Relaxed structures: Hf3ZrC2N2

In Hf3ZrC2N2, every Zr atom was replaced by Ti or Nb. Each began in the structure of Hf3ZrC2N2, and the atoms and the lattice relaxed within its symmetry.

Hf3ZrC2N2 (P-6m2), relaxed in r2SCAN (our DFT code):
{"group": "P-6m2", "cell": {"a": 3.203, "c": 10.984}, "sites": [["C", "2i", "2/3", "1/3", 0.1271], ["Hf", "1a", 0, 0, 0], ["Hf", "2h", "1/3", "2/3", 0.2447], ["N", "2i", "2/3", "1/3", 0.377], ["Zr", "1b", 0, 0, 0.5]]}

Hf3ZrC2N2 (P-6m2), relaxed in PBEsol (our DFT code):
{"group": "P-6m2", "cell": {"a": 3.185, "c": 10.884}, "sites": [["C", "2i", "2/3", "1/3", 0.1266], ["Hf", "1a", 0, 0, 0], ["Hf", "2h", "1/3", "2/3", 0.2453], ["N", "2i", "2/3", "1/3", 0.3769], ["Zr", "1b", 0, 0, 0.5]]}

Hf3ZrC2N2 (P-6m2), relaxed in vdW-DF-cx (VASP):
{"group": "P-6m2", "cell": {"a": 3.189, "c": 10.921}, "sites": [["C", "2i", "2/3", "1/3", 0.1267], ["Hf", "1a", 0, 0, 0], ["Hf", "2h", "1/3", "2/3", 0.2456], ["N", "2i", "2/3", "1/3", 0.3765], ["Zr", "1b", 0, 0, 0.5]]}

Hf3ZrC2N2 (P-6m2), relaxed in SG4 (VASP):
{"group": "P-6m2", "cell": {"a": 3.181, "c": 10.867}, "sites": [["C", "2i", "2/3", "1/3", 0.1266], ["Hf", "1a", 0, 0, 0], ["Hf", "2h", "1/3", "2/3", 0.2456], ["N", "2i", "2/3", "1/3", 0.3766], ["Zr", "1b", 0, 0, 0.5]]}

Hf3ZrC2N2 (P-6m2), relaxed in r2SCAN+rVV10 (VASP):
{"group": "P-6m2", "cell": {"a": 3.193, "c": 10.954}, "sites": [["C", "2i", "2/3", "1/3", 0.127], ["Hf", "1a", 0, 0, 0], ["Hf", "2h", "1/3", "2/3", 0.2449], ["N", "2i", "2/3", "1/3", 0.3764], ["Zr", "1b", 0, 0, 0.5]]}

Hf3ZrC2N2 (P-6m2), relaxed in HSE06 (our DFT code):
{"group": "P-6m2", "cell": {"a": 3.199, "c": 10.96}, "sites": [["C", "2i", "2/3", "1/3", 0.1274], ["Hf", "1a", 0, 0, 0], ["Hf", "2h", "1/3", "2/3", 0.2452], ["N", "2i", "2/3", "1/3", 0.3779], ["Zr", "1b", 0, 0, 0.5]]}

Hf3ZrC2N2 (P-6m2), relaxed in LDA (SIESTA):
{"group": "P-6m2", "cell": {"a": 3.163, "c": 10.821}, "sites": [["C", "2i", "2/3", "1/3", 0.1264], ["Hf", "1a", 0, 0, 0], ["Hf", "2h", "1/3", "2/3", 0.2451], ["N", "2i", "2/3", "1/3", 0.3761], ["Zr", "1b", 0, 0, 0.5]]}

Hf3TiC2N2 (P-6m2), relaxed in PBEsol (our DFT code):
{"group": "P-6m2", "cell": {"a": 3.126, "c": 10.732}, "sites": [["C", "2i", "2/3", "1/3", 0.1299], ["Hf", "1a", 0, 0, 0], ["Hf", "2h", "1/3", "2/3", 0.253], ["N", "2i", "2/3", "1/3", 0.3852], ["Ti", "1b", 0, 0, 0.5]]}

Hf3TiC2N2 (P-6m2), relaxed in vdW-DF-cx (VASP):
{"group": "P-6m2", "cell": {"a": 3.132, "c": 10.768}, "sites": [["C", "2i", "2/3", "1/3", 0.13], ["Hf", "1a", 0, 0, 0], ["Hf", "2h", "1/3", "2/3", 0.2533], ["N", "2i", "2/3", "1/3", 0.3848], ["Ti", "1b", 0, 0, 0.5]]}

Hf3TiC2N2 (P-6m2), relaxed in SG4 (VASP):
{"group": "P-6m2", "cell": {"a": 3.124, "c": 10.716}, "sites": [["C", "2i", "2/3", "1/3", 0.13], ["Hf", "1a", 0, 0, 0], ["Hf", "2h", "1/3", "2/3", 0.2534], ["N", "2i", "2/3", "1/3", 0.3849], ["Ti", "1b", 0, 0, 0.5]]}

Hf3TiC2N2 (P-6m2), relaxed in r2SCAN+rVV10 (VASP):
{"group": "P-6m2", "cell": {"a": 3.135, "c": 10.8}, "sites": [["C", "2i", "2/3", "1/3", 0.1301], ["Hf", "1a", 0, 0, 0], ["Hf", "2h", "1/3", "2/3", 0.2525], ["N", "2i", "2/3", "1/3", 0.3843], ["Ti", "1b", 0, 0, 0.5]]}

Hf3TiC2N2 (P-6m2), relaxed in HSE06 (our DFT code):
{"group": "P-6m2", "cell": {"a": 3.138, "c": 10.809}, "sites": [["C", "2i", "2/3", "1/3", 0.1305], ["Hf", "1a", 0, 0, 0], ["Hf", "2h", "1/3", "2/3", 0.2529], ["N", "2i", "2/3", "1/3", 0.3856], ["Ti", "1b", 0, 0, 0.5]]}

Hf3NbC2N2 (P-6m2), relaxed in PBEsol (our DFT code):
{"group": "P-6m2", "cell": {"a": 3.134, "c": 10.89}, "sites": [["C", "2i", "2/3", "1/3", 0.1287], ["Hf", "1a", 0, 0, 0], ["Hf", "2h", "1/3", "2/3", 0.2462], ["N", "2i", "2/3", "1/3", 0.3827], ["Nb", "1b", 0, 0, 0.5]]}

Hf3NbC2N2 (P-6m2), relaxed in vdW-DF-cx (VASP):
{"group": "P-6m2", "cell": {"a": 3.144, "c": 10.937}, "sites": [["C", "2i", "2/3", "1/3", 0.1285], ["Hf", "1a", 0, 0, 0], ["Hf", "2h", "1/3", "2/3", 0.246], ["N", "2i", "2/3", "1/3", 0.3811], ["Nb", "1b", 0, 0, 0.5]]}

Hf3NbC2N2 (P-6m2), relaxed in SG4 (VASP):
{"group": "P-6m2", "cell": {"a": 3.13, "c": 10.868}, "sites": [["C", "2i", "2/3", "1/3", 0.1288], ["Hf", "1a", 0, 0, 0], ["Hf", "2h", "1/3", "2/3", 0.2465], ["N", "2i", "2/3", "1/3", 0.3826], ["Nb", "1b", 0, 0, 0.5]]}

Hf3NbC2N2 (P-6m2), relaxed in r2SCAN+rVV10 (VASP):
{"group": "P-6m2", "cell": {"a": 3.143, "c": 10.948}, "sites": [["C", "2i", "2/3", "1/3", 0.1291], ["Hf", "1a", 0, 0, 0], ["Hf", "2h", "1/3", "2/3", 0.2457], ["N", "2i", "2/3", "1/3", 0.3816], ["Nb", "1b", 0, 0, 0.5]]}

Hf3NbC2N2 (P-6m2), relaxed in HSE06 (our DFT code):
{"group": "P-6m2", "cell": {"a": 3.146, "c": 10.952}, "sites": [["C", "2i", "2/3", "1/3", 0.1295], ["Hf", "1a", 0, 0, 0], ["Hf", "2h", "1/3", "2/3", 0.246], ["N", "2i", "2/3", "1/3", 0.383], ["Nb", "1b", 0, 0, 0.5]]}

Hf3NbC2N2 (P-6m2), relaxed in LDA (SIESTA):
{"group": "P-6m2", "cell": {"a": 3.113, "c": 10.829}, "sites": [["C", "2i", "2/3", "1/3", 0.1285], ["Hf", "1a", 0, 0, 0], ["Hf", "2h", "1/3", "2/3", 0.246], ["N", "2i", "2/3", "1/3", 0.3819], ["Nb", "1b", 0, 0, 0.5]]}

Hf3NbC2N2 (P-6m2), held on the lattice of Hf3ZrC2N2, relaxed in r2SCAN (our DFT code):
{"group": "P-6m2", "cell": {"a": 3.202, "c": 10.985}, "sites": [["C", "2i", "2/3", "1/3", 0.1292], ["Hf", "1a", 0, 0, 0], ["Hf", "2h", "1/3", "2/3", 0.2449], ["N", "2i", "2/3", "1/3", 0.3822], ["Nb", "1b", 0, 0, 0.5]]}

Hf3NbC2N2 (P-6m2), held on the lattice of Hf3ZrC2N2, relaxed in PBEsol (our DFT code):
{"group": "P-6m2", "cell": {"a": 3.185, "c": 10.884}, "sites": [["C", "2i", "2/3", "1/3", 0.1287], ["Hf", "1a", 0, 0, 0], ["Hf", "2h", "1/3", "2/3", 0.2457], ["N", "2i", "2/3", "1/3", 0.3828], ["Nb", "1b", 0, 0, 0.5]]}

Hf3NbC2N2 (P-6m2), held on the lattice of Hf3ZrC2N2, relaxed in vdW-DF-cx (VASP):
{"group": "P-6m2", "cell": {"a": 3.189, "c": 10.921}, "sites": [["C", "2i", "2/3", "1/3", 0.1285], ["Hf", "1a", 0, 0, 0], ["Hf", "2h", "1/3", "2/3", 0.2455], ["N", "2i", "2/3", "1/3", 0.3812], ["Nb", "1b", 0, 0, 0.5]]}

Hf3NbC2N2 (P-6m2), held on the lattice of Hf3ZrC2N2, relaxed in SG4 (VASP):
{"group": "P-6m2", "cell": {"a": 3.181, "c": 10.867}, "sites": [["C", "2i", "2/3", "1/3", 0.1288], ["Hf", "1a", 0, 0, 0], ["Hf", "2h", "1/3", "2/3", 0.246], ["N", "2i", "2/3", "1/3", 0.3827], ["Nb", "1b", 0, 0, 0.5]]}

Hf3NbC2N2 (P-6m2), held on the lattice of Hf3ZrC2N2, relaxed in r2SCAN+rVV10 (VASP):
{"group": "P-6m2", "cell": {"a": 3.193, "c": 10.955}, "sites": [["C", "2i", "2/3", "1/3", 0.1291], ["Hf", "1a", 0, 0, 0], ["Hf", "2h", "1/3", "2/3", 0.2452], ["N", "2i", "2/3", "1/3", 0.3818], ["Nb", "1b", 0, 0, 0.5]]}

Hf3NbC2N2 (P-6m2), held on the lattice of Hf3ZrC2N2, relaxed in HSE06 (our DFT code):
{"group": "P-6m2", "cell": {"a": 3.199, "c": 10.96}, "sites": [["C", "2i", "2/3", "1/3", 0.1295], ["Hf", "1a", 0, 0, 0], ["Hf", "2h", "1/3", "2/3", 0.2455], ["N", "2i", "2/3", "1/3", 0.3832], ["Nb", "1b", 0, 0, 0.5]]}
